Relaxed structures: GeCu2O4

In GeCu2O4, one Cu atom in 8 was replaced by Nb, Ru or Ir. All runs used one cell of 28 atoms, in which the atoms and the lattice relaxed.

GeCu2O4 (started in I41/amd), spin-polarized, relaxed in r2SCAN0:
{"group": "C2/c", "cell": {"a": 7.86, "b": 7.864, "c": 6.14, "beta": 129.78}, "sites": [["Cu", "4a", 0, 0, 0], ["Cu", "4d", 0.25, 0.25, 0.5], ["Ge", "4e", 0, 0.375, 0.75], ["O", "8f", 0.0227, 0.2456, 0.5368], ["O", "8f", 0.2359, 0.4955, 0.4629]]}

Nb substituting for Cu in GeCu2O4 (I41/amd), 1 in 8, spin-polarized, relaxed in r2SCAN:
28
Lattice="-2.8545 -2.6111 -4.5631 -2.7814 -2.9594 4.7136 -5.8731 5.8105 -0.2286" pbc="T T T"
Cu -5.795 1.689 -3.475
O -4.397 0.206 -3.346
O -7.118 0.271 -3.244
Ge -2.999 0.154 -2.297
Ge -8.463 0.116 -2.147
Cu -4.321 -2.762 -1.492
O -2.911 -1.371 -1.426
Cu -7.294 3.057 -1.378
Cu -4.389 2.958 -1.189
Cu -7.097 -2.694 -1.053
O -5.763 -1.285 -1.014
O -8.608 1.573 -1.044
O -5.799 1.662 -1.011
O -5.678 -4.048 -0.91
Ge -5.739 0.181 -0.054
Cu -3.17 -1.465 0.647
O -1.494 -0.114 0.881
O -10.048 0.24 0.854
O -4.33 0.122 0.996
O -7.265 0.203 0.953
Nb -8.583 1.753 0.984
Cu -2.885 1.404 1.11
O -7.072 2.854 1.432
O -4.211 -2.846 1.488
O -8.596 1.498 3.198
O -5.713 -1.372 3.422
O -5.695 1.273 3.388
Ge -2.815 -2.907 4.611

Nb substituting for Cu in GeCu2O4 (I41/amd), 1 in 8, spin-polarized, relaxed in r2SCAN0:
28
Lattice="-2.803 -2.6416 -4.494 -2.7859 -2.9863 4.6719 -5.7534 5.801 -0.1895" pbc="T T T"
Cu -5.614 -1.255 -3.36
Cu -5.706 1.661 -3.391
O -4.34 0.244 -3.296
O -6.99 0.234 -3.185
Ge -2.953 0.187 -2.237
Ge -8.306 0.01 -2.079
Cu -4.215 -2.922 -1.612
O -2.913 -1.291 -1.386
Cu -7.285 3.064 -1.283
Cu -4.315 2.949 -1.166
Cu -6.955 -2.747 -0.995
O -5.753 -1.24 -0.984
O -5.684 1.629 -0.974
O -8.427 1.376 -0.933
O -5.577 -4.111 -0.798
Ge -5.676 0.172 -0.005
Cu -3.226 -1.514 0.571
O -1.454 -0.08 0.833
O -9.861 0.143 0.959
O -4.287 0.134 1.043
Nb -8.467 1.729 0.997
O -7.169 0.14 1.061
O -6.943 2.775 1.42
O -4.178 -2.888 1.528
O -8.415 1.468 3.213
O -5.656 -1.363 3.404
O -5.629 1.223 3.391
Ge -2.785 -2.952 4.568

Ru substituting for Cu in GeCu2O4 (I41/amd), 1 in 8, spin-polarized, relaxed in r2SCAN:
28
Lattice="-2.8191 -2.7722 -4.8523 -2.8253 -2.8367 4.8888 -5.6366 5.6011 -0.0302" pbc="T T T"
Cu -5.64 1.41 -3.64
O -6.991 0.004 -3.422
O -4.287 0.005 -3.438
Ge -8.411 -0.018 -2.377
Ge -2.87 0.001 -2.39
O -2.829 -1.465 -1.399
O -8.448 1.439 -1.352
Cu -4.233 -2.8 -1.231
Cu -7.048 2.806 -1.23
Cu -4.226 2.81 -1.2
O -5.648 4.172 -1.109
O -5.647 -4.132 -1.027
O -5.635 -1.457 -1.025
O -5.63 1.475 -1.032
Ge -5.589 0.009 -0.04
O -9.881 -0.03 0.996
O -7.069 -0.01 0.974
O -4.172 0.005 1.008
O -1.468 0.006 0.992
Cu -2.82 -1.4 1.209
Ru -8.461 1.387 1.214
Cu -2.82 1.391 1.211
O -7.04 2.804 1.432
O -4.216 -2.816 1.484
O -5.65 -1.369 3.483
O -5.638 1.305 3.485
Cu -4.233 -0.027 3.655
Ge -2.873 -2.809 4.835

Ir substituting for Cu in GeCu2O4 (I41/amd), 1 in 8, spin-polarized, relaxed in r2SCAN (doubtful):
28
Lattice="-2.7739 -2.8782 -5.3371 -2.7745 -2.6692 5.2235 -5.5515 5.5508 0.1157" pbc="T T T"
Cu -5.544 1.277 -3.916
O -6.858 -0.102 -3.656
O -4.228 -0.091 -3.616
Ge -8.281 -0.043 -2.616
Ge -2.811 -0.031 -2.564
O -8.296 1.481 -1.764
O -2.782 -1.47 -1.54
Cu -4.136 -2.829 -1.345
Cu -6.938 2.751 -1.261
O -5.559 -4.116 -1.157
O -5.543 1.42 -1.098
O -5.525 -1.515 -1.012
O -5.58 4.02 -0.759
Ge -5.514 -0.019 -0.074
Ge -0.044 -0.006 -0.022
O -9.625 -0.01 0.899
O -7.005 -0.026 0.884
O -4.097 0.041 0.977
O -1.466 0.052 1.017
Cu -2.781 -1.327 1.278
Cu -2.775 1.414 1.349
Ir -8.325 1.416 1.35
O -4.095 -2.692 1.701
O -7.026 2.842 1.801
O -5.574 -1.204 3.597
O -5.541 1.397 3.742
Cu -6.964 0.11 3.929
Cu -4.163 0.08 3.961

Ir substituting for Cu in GeCu2O4 (I41/amd), 1 in 8, spin-polarized, relaxed in HSE06:
28
Lattice="-2.7578 -2.8498 -5.5414 -2.7565 -2.6646 5.4342 -5.5176 5.5181 0.1074" pbc="T T T"
Cu -5.509 1.28 -4.062
O -6.82 -0.091 -3.755
O -4.206 -0.085 -3.714
Ge -8.24 -0.033 -2.72
Ge -2.787 -0.027 -2.674
O -8.254 1.472 -1.845
O -2.764 -1.451 -1.643
Cu -4.11 -2.807 -1.382
Cu -6.896 2.737 -1.318
O -5.524 -4.095 -1.152
O -5.51 1.408 -1.101
O -5.496 -1.504 -1.01
O -5.538 4.002 -0.792
Ge -5.487 -0.016 -0.07
Ge -0.034 -0.011 -0.024
O -9.568 -0.014 0.921
O -6.955 -0.03 0.912
O -4.068 0.041 0.97
O -1.455 0.048 1.011
Cu -2.765 -1.323 1.318
Ir -8.274 1.405 1.399
Cu -2.758 1.403 1.399
O -4.075 -2.678 1.779
O -6.98 2.824 1.877
O -5.535 -1.205 3.7
O -5.507 1.387 3.843
Cu -6.921 0.099 4.073
Cu -4.136 0.071 4.116

Ir substituting for Cu in GeCu2O4 (I41/amd), 1 in 8, spin-polarized, relaxed in r2SCAN0 (doubtful: it relaxed to a cell whose proportions differ from the given one's by over 8%):
28
Lattice="-2.7898 -2.8656 -4.8802 -2.7978 -2.714 4.8107 -5.5794 5.5713 0.0795" pbc="T T T"
Cu -5.579 1.299 -3.617
O -6.911 -0.082 -3.414
O -4.241 -0.071 -3.396
Ge -8.336 -0.042 -2.396
Ge -2.825 -0.02 -2.364
O -2.799 -1.477 -1.383
O -8.346 1.413 -1.427
Cu -4.17 -2.829 -1.225
Cu -6.976 2.764 -1.168
O -5.589 -4.129 -1.07
O -5.56 -1.483 -1.03
O -5.575 1.433 -1.032
O -5.607 4.115 -0.908
Ge -5.548 -0.024 -0.051
Ge -0.038 -0.002 -0.019
O -7.002 -0.068 0.922
O -9.755 -0.065 0.965
O -4.132 0.027 0.98
O -1.462 0.038 0.999
Cu -2.795 -1.343 1.202
Ir -8.375 1.407 1.237
Cu -2.792 1.411 1.232
O -4.169 -2.691 1.473
O -6.995 2.879 1.509
O -5.611 -1.275 3.426
O -5.582 1.371 3.466
Cu -7.001 0.071 3.62
Cu -4.191 0.054 3.638
